Crystal record: CsAuBr2Cl (Cm)

The starting structure is that of CsAuBr3 (I4/mmm), with 1/3 of the Br replaced by Cl in one ordered arrangement.

PBEsol: plane-wave DFT (GPAW), gave the structure
HSEsol: hybrid DFT (VASP), at the PBEsol geometry
MACE-MPA-0: machine-learned potential, relaxed for itself

Computing times, on virtual CPUs of a shared server
Method | k-points | One run
PBEsol (GPAW) | 4×4×4 | 4.1 min on 6 CPUs
HSEsol (VASP) | 2×2×3 | not given
MACE-MPA-0 | n/a | under 1 s on 1 CPU
One run is the wall time to compute the 10-atom cell from scratch, at fixed geometry with those k-points, plus any analysis of its bands, orbitals and charges, which differs between methods.

The HSEsol k-mesh misses a band edge, which was reached by a step of 0.10 eV along the PBEsol bands. The formation energy's elemental references include the Br2 molecule.

The crystal is monoclinic (Cm). Its primitive cell in extended XYZ format, in Å:
10
Lattice="-5.349 -5.3692 0.0006 -5.349 5.3692 0.0006 5.342 0 -5.5443" pbc="T T T"
Cl -0.038 0 -3.147
Cl -8.29 0 -0.012
Br -5.321 2.854 -0.007
Br -5.374 0 -2.385
Br -5.321 -2.854 -0.007
Br -2.433 0 -0.007
Cs -2.675 -2.677 -2.787
Cs -2.675 2.677 -2.787
Au -10.653 0 -0.007
Au -0.032 0 -5.48

At 0 K, MACE-MPA-0 finds a vibration that is very soft or unstable.

Property | Method and value
Band gap (eV) | PBEsol gives 0.29, HSEsol gives 0.64
Formation energy (eV/atom) | PBEsol gives −1.055, MACE-MPA-0 gives −1.093
Volume per atom (Å³) | PBEsol gives 31.84, MACE-MPA-0 gives 36.45

The PBEsol gap is so narrow that the bands may be crossed or inverted.